Orthorhombic ZrVSi2 from first principles

ZrVSi2 was derived from TiVSi2 (Pmm2; itself made from TiSi by substitution) by replacing Ti by Zr.

How was it computed?
The geometry is from PBEsol (VASP, 500 eV cutoff) under symmetry constraints. Single-point runs followed with r2SCAN (GPAW). Values from the machine-learned potential PET-MAD-S 1.6 follow a separate relaxation.

Computing times, on virtual CPUs of a shared server
Method | k-points | One run
PBEsol (VASP) | 14×14×14 | not given
r2SCAN (GPAW) | 14×14×14 | 7.9 min on 8 CPUs
PET-MAD-S 1.6 | n/a | under 1 s on 1 CPU
One run is the wall time to compute the 4-atom cell from scratch, at fixed geometry with those k-points, plus any analysis of its bands, orbitals and charges, which differs between methods.

A machine-learned potential finds that this structure, once disturbed, distorts and gains at least 131 meV per atom. The density of states is a broadened average over interpolated bands, and can be 20% or more from the value at the Fermi level itself. The Fermi velocity is from interpolated bands, which at times puts it 10 to 20% too low.

Where are the atoms?
The crystal is orthorhombic (Immm). Its primitive cell in extended XYZ format, in Å:
4
Lattice="-1.7852 -3.7544 2.2828 1.7852 -3.7544 -2.2828 1.7852 3.7544 2.2828" pbc="T T T"
Si 0 -1.787 2.514
Si 1.785 -1.967 0.232
Zr 0 0 0.232
V 0 -3.754 0.232

What does the calculation predict?
Formation energy (eV/atom): PBEsol gives −0.413, PET-MAD-S 1.6 gives −0.324
Volume per atom (Å³): PBEsol gives 15.30, PET-MAD-S 1.6 gives 15.69
Density of states at E_F (states/eV per atom): PBEsol gives 0.56, r2SCAN gives 0.49
Highest phonon at Γ (cm⁻¹): PET-MAD-S 1.6 gives 366
Mean Fermi velocity (10⁵ m/s): PBEsol gives 4.6, r2SCAN gives 5.3

It has no band gap in PBEsol, and the states at the Fermi level are mainly V d and Zr d.

What is known of its stability?
At 0 K, local-orbital vdW-DF-cx in the program SIESTA finds no imaginary vibration at the zone centre, though PET-MAD-S 1.6 finds it unstable against strain.